Relaxed structures: Pb4SSeTe2

In Pb4SSeTe2, one Se atom in 4 was replaced by P, Cl or As. All runs used one cell of 32 atoms, in which the atoms and the lattice relaxed.

Pb4SSeTe2 (R-3m), relaxed in r2SCAN+rVV10 (our DFT code):
{"group": "R-3m", "cell": {"a": 4.431, "c": 43.302}, "sites": [["Pb", "6c", 0, 0, 0.1301], ["Pb", "6c", 0, 0, 0.373], ["S", "3b", 0, 0, 0.5], ["Se", "3a", 0, 0, 0], ["Te", "6c", 0, 0, 0.2485]]}

Pb4SSeTe2 (R-3m), relaxed in HSE06 (our DFT code):
{"group": "R-3m", "cell": {"a": 4.446, "c": 43.585}, "sites": [["Pb", "6c", 0, 0, 0.1299], ["Pb", "6c", 0, 0, 0.3731], ["S", "3b", 0, 0, 0.5], ["Se", "3a", 0, 0, 0], ["Te", "6c", 0, 0, 0.2485]]}

Pb4SSeTe2 (R-3m), relaxed in LDA (CP2K):
{"group": "R-3m", "cell": {"a": 4.338, "c": 42.36}, "sites": [["Pb", "6c", 0, 0, 0.1302], ["Pb", "6c", 0, 0, 0.3729], ["S", "3b", 0, 0, 0.5], ["Se", "3a", 0, 0, 0], ["Te", "6c", 0, 0, 0.2484]]}

P substituting for Se in Pb4SSeTe2 (R-3m), 1 in 4, relaxed in r2SCAN (our DFT code):
{"group": "R-3m", "cell": {"a": 8.849, "c": 43.653}, "sites": [["P", "3a", 0, 0, 0], ["Pb", "6c", 0, 0, 0.1302], ["Pb", "6c", 0, 0, 0.3733], ["Pb", "18h", 0.0027, 0.5014, 0.8707], ["Pb", "18h", 0.0129, 0.5065, 0.6287], ["S", "3b", 0, 0, 0.5], ["S", "9d", 0, 0.5, 0.5], ["Se", "9e", 0, 0.5, 0], ["Te", "6c", 0, 0, 0.2489], ["Te", "18h", 0.0002, 0.5001, 0.7514]]}

P substituting for Se in Pb4SSeTe2 (R-3m), 1 in 4, relaxed in PBEsol (our DFT code):
{"group": "R-3m", "cell": {"a": 8.73, "c": 43.092}, "sites": [["P", "3a", 0, 0, 0], ["Pb", "6c", 0, 0, 0.1302], ["Pb", "6c", 0, 0, 0.3732], ["Pb", "18h", 0.003, 0.5015, 0.8705], ["Pb", "18h", 0.0128, 0.5064, 0.6287], ["S", "3b", 0, 0, 0.5], ["S", "9d", 0, 0.5, 0.5], ["Se", "9e", 0, 0.5, 0], ["Te", "6c", 0, 0, 0.2492], ["Te", "18h", 0.0001, 0.5001, 0.7515]]}

P substituting for Se in Pb4SSeTe2 (R-3m), 1 in 4, relaxed in r2SCAN+rVV10 (our DFT code):
{"group": "R-3m", "cell": {"a": 8.795, "c": 43.348}, "sites": [["P", "3a", 0, 0, 0], ["Pb", "6c", 0, 0, 0.1301], ["Pb", "6c", 0, 0, 0.3732], ["Pb", "18h", 0.0028, 0.5014, 0.8706], ["Pb", "18h", 0.0128, 0.5064, 0.6287], ["S", "3b", 0, 0, 0.5], ["S", "9d", 0, 0.5, 0.5], ["Se", "9e", 0, 0.5, 0], ["Te", "6c", 0, 0, 0.249], ["Te", "18h", 0.0001, 0.5, 0.7515]]}

P substituting for Se in Pb4SSeTe2 (R-3m), 1 in 4, relaxed in HSE06 (our DFT code):
{"group": "R-3m", "cell": {"a": 8.811, "c": 43.751}, "sites": [["P", "3a", 0, 0, 0], ["Pb", "6c", 0, 0, 0.1301], ["Pb", "6c", 0, 0, 0.3735], ["Pb", "18h", 0.0027, 0.5014, 0.8708], ["Pb", "18h", 0.0127, 0.5064, 0.6287], ["S", "3b", 0, 0, 0.5], ["S", "9d", 0, 0.5, 0.5], ["Se", "9e", 0, 0.5, 0], ["Te", "6c", 0, 0, 0.249], ["Te", "18h", 0.0005, 0.5003, 0.7514]]}

P substituting for Se in Pb4SSeTe2 (R-3m), 1 in 4, relaxed in LDA (CP2K):
{"group": "R-3m", "cell": {"a": 8.61, "c": 42.402}, "sites": [["P", "3a", 0, 0, 0], ["Pb", "6c", 0, 0, 0.1302], ["Pb", "6c", 0, 0, 0.3731], ["Pb", "18h", 0.0032, 0.5016, 0.8705], ["Pb", "18h", 0.0129, 0.5065, 0.6287], ["S", "3b", 0, 0, 0.5], ["S", "9d", 0, 0.5, 0.5], ["Se", "9e", 0, 0.5, 0], ["Te", "6c", 0, 0, 0.2491], ["Te", "18h", 0, 0.5, 0.7515]]}

Cl substituting for Se in Pb4SSeTe2 (R-3m), 1 in 4, relaxed in r2SCAN (our DFT code):
{"group": "R-3m", "cell": {"a": 8.974, "c": 43.208}, "sites": [["Cl", "3a", 0, 0, 0], ["Pb", "6c", 0, 0, 0.1301], ["Pb", "6c", 0, 0, 0.3728], ["Pb", "18h", 0.0027, 0.5013, 0.1307], ["Pb", "18h", 0.0082, 0.5041, 0.3741], ["S", "3b", 0, 0, 0.5], ["S", "9d", 0, 0.5, 0.5], ["Se", "9e", 0, 0.5, 0], ["Te", "6c", 0, 0, 0.2494], ["Te", "18h", 0.0002, 0.5001, 0.2485]]}

Cl substituting for Se in Pb4SSeTe2 (R-3m), 1 in 4, relaxed in PBEsol (our DFT code):
{"group": "R-3m", "cell": {"a": 8.84, "c": 42.729}, "sites": [["Cl", "3a", 0, 0, 0], ["Pb", "6c", 0, 0, 0.1303], ["Pb", "6c", 0, 0, 0.3728], ["Pb", "18h", 0.0021, 0.5011, 0.1308], ["Pb", "18h", 0.0073, 0.5036, 0.3739], ["S", "3b", 0, 0, 0.5], ["S", "9d", 0, 0.5, 0.5], ["Se", "9e", 0, 0.5, 0], ["Te", "6c", 0, 0, 0.2491], ["Te", "18h", 0.0001, 0.5001, 0.2484]]}

Cl substituting for Se in Pb4SSeTe2 (R-3m), 1 in 4, relaxed in r2SCAN+rVV10 (our DFT code):
{"group": "R-3m", "cell": {"a": 8.922, "c": 42.856}, "sites": [["Cl", "3a", 0, 0, 0], ["Pb", "6c", 0, 0, 0.1302], ["Pb", "6c", 0, 0, 0.3729], ["Pb", "18h", 0.0024, 0.5012, 0.1307], ["Pb", "18h", 0.0075, 0.5037, 0.3739], ["S", "3b", 0, 0, 0.5], ["S", "9d", 0, 0.5, 0.5], ["Se", "9e", 0, 0.5, 0], ["Te", "6c", 0, 0, 0.2494], ["Te", "18h", 0.0001, 0.5001, 0.7515]]}

Cl substituting for Se in Pb4SSeTe2 (R-3m), 1 in 4, relaxed in HSE06 (our DFT code):
{"group": "R-3m", "cell": {"a": 8.925, "c": 43.48}, "sites": [["Cl", "3a", 0, 0, 0], ["Pb", "6c", 0, 0, 0.1299], ["Pb", "6c", 0, 0, 0.3729], ["Pb", "18h", 0.0025, 0.5013, 0.1306], ["Pb", "18h", 0.009, 0.5045, 0.3743], ["S", "3b", 0, 0, 0.5], ["S", "9d", 0, 0.5, 0.5], ["Se", "9e", 0, 0.5, 0], ["Te", "6c", 0, 0, 0.2494], ["Te", "18h", 0.0004, 0.5002, 0.2485]]}

Cl substituting for Se in Pb4SSeTe2 (R-3m), 1 in 4, relaxed in LDA (CP2K):
{"group": "R-3m", "cell": {"a": 8.727, "c": 41.973}, "sites": [["Cl", "3a", 0, 0, 0], ["Pb", "6c", 0, 0, 0.1303], ["Pb", "6c", 0, 0, 0.3727], ["Pb", "18h", 0.0023, 0.5012, 0.1307], ["Pb", "18h", 0.0068, 0.5034, 0.3737], ["S", "3b", 0, 0, 0.5], ["S", "9d", 0, 0.5, 0.5], ["Se", "9e", 0, 0.5, 0], ["Te", "6c", 0, 0, 0.2493], ["Te", "18h", 0.0001, 0.5, 0.2485]]}

As substituting for Se in Pb4SSeTe2 (R-3m), 1 in 4, relaxed in r2SCAN (our DFT code):
{"group": "R-3m", "cell": {"a": 8.865, "c": 43.706}, "sites": [["As", "3a", 0, 0, 0], ["Pb", "6c", 0, 0, 0.1302], ["Pb", "6c", 0, 0, 0.3733], ["Pb", "18h", 0.0017, 0.5009, 0.8705], ["Pb", "18h", 0.0081, 0.504, 0.6281], ["S", "3b", 0, 0, 0.5], ["S", "9d", 0, 0.5, 0.5], ["Se", "9e", 0, 0.5, 0], ["Te", "6c", 0, 0, 0.2483], ["Te", "18h", 0, 0.5, 0.2484]]}

As substituting for Se in Pb4SSeTe2 (R-3m), 1 in 4, relaxed in PBEsol (our DFT code):
{"group": "R-3m", "cell": {"a": 8.746, "c": 43.148}, "sites": [["As", "3a", 0, 0, 0], ["Pb", "6c", 0, 0, 0.1303], ["Pb", "6c", 0, 0, 0.3732], ["Pb", "18h", 0.0018, 0.5009, 0.8703], ["Pb", "18h", 0.0075, 0.5037, 0.6281], ["S", "3b", 0, 0, 0.5], ["S", "9d", 0, 0.5, 0.5], ["Se", "9e", 0, 0.5, 0], ["Te", "6c", 0, 0, 0.2485], ["Te", "18h", 0.0002, 0.5001, 0.2483]]}

As substituting for Se in Pb4SSeTe2 (R-3m), 1 in 4, relaxed in r2SCAN+rVV10 (our DFT code):
{"group": "R-3m", "cell": {"a": 8.81, "c": 43.408}, "sites": [["As", "3a", 0, 0, 0], ["Pb", "6c", 0, 0, 0.1302], ["Pb", "6c", 0, 0, 0.3733], ["Pb", "18h", 0.0018, 0.5009, 0.8704], ["Pb", "18h", 0.0078, 0.5039, 0.6281], ["S", "3b", 0, 0, 0.5], ["S", "9d", 0, 0.5, 0.5], ["Se", "9e", 0, 0.5, 0], ["Te", "6c", 0, 0, 0.2484], ["Te", "18h", 0.0001, 0.5001, 0.2484]]}

As substituting for Se in Pb4SSeTe2 (R-3m), 1 in 4, relaxed in HSE06 (our DFT code):
{"group": "R-3m", "cell": {"a": 8.83, "c": 43.784}, "sites": [["As", "3a", 0, 0, 0], ["Pb", "6c", 0, 0, 0.1301], ["Pb", "6c", 0, 0, 0.3736], ["Pb", "18h", 0.0016, 0.5008, 0.8706], ["Pb", "18h", 0.0075, 0.5038, 0.6281], ["S", "3b", 0, 0, 0.5], ["S", "9d", 0, 0.5, 0.5], ["Se", "9e", 0, 0.5, 0], ["Te", "6c", 0, 0, 0.2484], ["Te", "18h", 0.0001, 0.5001, 0.7515]]}

As substituting for Se in Pb4SSeTe2 (R-3m), 1 in 4, relaxed in LDA (CP2K):
{"group": "R-3m", "cell": {"a": 8.625, "c": 42.463}, "sites": [["As", "3a", 0, 0, 0], ["Pb", "6c", 0, 0, 0.1303], ["Pb", "6c", 0, 0, 0.3732], ["Pb", "18h", 0.0021, 0.5011, 0.8703], ["Pb", "18h", 0.0082, 0.5041, 0.6281], ["S", "3b", 0, 0, 0.5], ["S", "9d", 0, 0.5, 0.5], ["Se", "9e", 0, 0.5, 0], ["Te", "6c", 0, 0, 0.2485], ["Te", "18h", 0.0003, 0.5002, 0.2483]]}
